Relaxed structures: AuInSn2

In AuInSn2, every In atom was replaced by Pd, Ag, Cd or Sb. Each began in the structure of AuInSn2, and the atoms and the lattice relaxed within its symmetry.

AuInSn2 (P-3m1), unstable to distortion according to a learned potential, relaxed in PBE (VASP):
{"group": "P-3m1", "cell": {"a": 4.512, "c": 6.26}, "sites": [["Au", "1a", 0, 0, 0], ["In", "1b", 0, 0, 0.5], ["Sn", "2d", "1/3", "2/3", 0.1888]]}

AuAgSn2 (P-3m1), held on the lattice of AuInSn2, relaxed in PBE (VASP):
{"group": "P-3m1", "cell": {"a": 4.512, "c": 6.259}, "sites": [["Ag", "1b", 0, 0, 0.5], ["Au", "1a", 0, 0, 0], ["Sn", "2d", "1/3", "2/3", 0.2105]]}
